Relaxed structures: ZrOs2

In ZrOs2, every Zr atom was replaced by Sc, Ti or Hf. Each began in the structure of ZrOs2, and the atoms and the lattice relaxed within its symmetry.

TiOs2 (P63/mmc), relaxed in r2SCAN (VASP):
{"group": "P6_3/mmc", "cell": {"a": 5.091, "c": 8.338}, "sites": [["Os", "2a", 0, 0, 0], ["Os", "6h", 0.1738, 0.3475, 0.75], ["Ti", "4f", "1/3", "2/3", 0.0695]]}

TiOs2 (P63/mmc), relaxed in PBEsol (GPAW):
{"group": "P6_3/mmc", "cell": {"a": 5.065, "c": 8.277}, "sites": [["Os", "2a", 0, 0, 0], ["Os", "6h", 0.1735, 0.3471, 0.75], ["Ti", "4f", "1/3", "2/3", 0.0692]]}

HfOs2 (P63/mmc), relaxed in r2SCAN (VASP):
{"group": "P6_3/mmc", "cell": {"a": 5.173, "c": 8.533}, "sites": [["Hf", "4f", "1/3", "2/3", 0.0673], ["Os", "2a", 0, 0, 0], ["Os", "6h", 0.1729, 0.3458, 0.75]]}

HfOs2 (P63/mmc), relaxed in PBEsol (GPAW):
{"group": "P6_3/mmc", "cell": {"a": 5.155, "c": 8.477}, "sites": [["Hf", "4f", "1/3", "2/3", 0.0668], ["Os", "2a", 0, 0, 0], ["Os", "6h", 0.1727, 0.3454, 0.75]]}

TiOs2 (P63/mmc), held on the lattice of ZrOs2, relaxed in r2SCAN (VASP):
{"group": "P6_3/mmc", "cell": {"a": 5.199, "c": 8.583}, "sites": [["Os", "2a", 0, 0, 0], ["Os", "6h", 0.1738, 0.3477, 0.75], ["Ti", "4f", "1/3", "2/3", 0.0716]]}

TiOs2 (P63/mmc), held on the lattice of ZrOs2, relaxed in PBEsol (GPAW):
{"group": "P6_3/mmc", "cell": {"a": 5.17, "c": 8.506}, "sites": [["Os", "2a", 0, 0, 0], ["Os", "6h", 0.1736, 0.3471, 0.75], ["Ti", "4f", "1/3", "2/3", 0.0705]]}
